Relaxed structures: VMoO5

Shear strain was applied to VMoO5 between [001] and [110]. The strain is the decrease of the right angle between them, in hundredths of a radian. Only the atoms relaxed in the strained cells.

VMoO5 (P4/n), +1.2% shear strain between [001] and [110], spin-polarized, relaxed in r2SCAN (VASP):
{"group": "P-1", "cell": {"a": 4.246, "b": 6.588, "c": 6.588, "alpha": 90.0, "beta": 89.51, "gamma": 89.51}, "sites": [["Mo", "2i", 0.5, 0.7497, 0.7503], ["O", "2i", 0.2202, 0.7477, 0.2475], ["O", "2i", 0.2603, 0.5367, 0.799], ["O", "2i", 0.2609, 0.2994, 0.4655], ["O", "2i", 0.2614, 0.203, 0.0364], ["O", "2i", 0.2619, 0.9657, 0.7026], ["V", "2i", 0.1599, 0.2516, 0.7514]]}

VMoO5 (P4/n), +1.2% shear strain between [001] and [110], spin-polarized, relaxed in PBEsol (VASP) (doubtful):
{"group": "P-1", "cell": {"a": 4.373, "b": 6.593, "c": 6.593, "alpha": 90.0, "beta": 89.51, "gamma": 89.51}, "sites": [["Mo", "2i", 0.5, 0.2504, 0.2496], ["O", "2i", 0.2056, 0.747, 0.247], ["O", "2i", 0.2627, 0.533, 0.7592], ["O", "2i", 0.2629, 0.2431, 0.0329], ["O", "2i", 0.2635, 0.2592, 0.4693], ["O", "2i", 0.2637, 0.9694, 0.743], ["V", "2i", 0.162, 0.2516, 0.7516]]}

VMoO5 (P4/n), +2.4% shear strain between [001] and [110], spin-polarized, relaxed in r2SCAN (VASP):
{"group": "P-1", "cell": {"a": 4.246, "b": 6.588, "c": 6.588, "alpha": 90.0, "beta": 89.03, "gamma": 89.03}, "sites": [["Mo", "2i", 0.5, 0.7495, 0.7507], ["O", "2i", 0.2203, 0.7455, 0.2451], ["O", "2i", 0.2596, 0.5378, 0.7997], ["O", "2i", 0.2606, 0.3005, 0.4663], ["O", "2i", 0.2617, 0.2041, 0.0373], ["O", "2i", 0.2626, 0.9669, 0.7035], ["V", "2i", 0.1599, 0.2531, 0.7528]]}

VMoO5 (P4/n), +2.4% shear strain between [001] and [110], spin-polarized, relaxed in PBEsol (VASP) (doubtful):
{"group": "P-1", "cell": {"a": 4.373, "b": 6.594, "c": 6.594, "alpha": 90.0, "beta": 89.03, "gamma": 89.03}, "sites": [["Mo", "2i", 0.5, 0.7492, 0.7508], ["O", "2i", 0.2055, 0.7442, 0.2441], ["O", "2i", 0.2623, 0.5341, 0.7608], ["O", "2i", 0.2627, 0.2435, 0.034], ["O", "2i", 0.2639, 0.261, 0.4704], ["O", "2i", 0.2642, 0.9705, 0.7435], ["V", "2i", 0.1621, 0.2532, 0.7531]]}

VMoO5 (P4/n), +3.6% shear strain between [001] and [110], spin-polarized, relaxed in r2SCAN (VASP):
{"group": "P-1", "cell": {"a": 4.247, "b": 6.588, "c": 6.588, "alpha": 89.99, "beta": 88.54, "gamma": 88.54}, "sites": [["Mo", "2i", 0.5, 0.749, 0.7512], ["O", "2i", 0.2202, 0.7435, 0.2429], ["O", "2i", 0.2589, 0.5388, 0.8004], ["O", "2i", 0.2602, 0.3016, 0.4671], ["O", "2i", 0.2621, 0.2052, 0.038], ["O", "2i", 0.2634, 0.9678, 0.7043], ["V", "2i", 0.16, 0.2544, 0.7539]]}

VMoO5 (P4/n), +3.6% shear strain between [001] and [110], spin-polarized, relaxed in PBEsol (VASP) (doubtful):
{"group": "P-1", "cell": {"a": 4.373, "b": 6.594, "c": 6.594, "alpha": 89.99, "beta": 88.54, "gamma": 88.54}, "sites": [["Mo", "2i", 0.5, 0.7488, 0.7512], ["O", "2i", 0.2054, 0.7414, 0.2412], ["O", "2i", 0.2618, 0.5353, 0.7628], ["O", "2i", 0.2624, 0.2437, 0.0351], ["O", "2i", 0.2642, 0.2631, 0.4715], ["O", "2i", 0.2648, 0.9716, 0.7437], ["V", "2i", 0.1622, 0.2548, 0.7546]]}
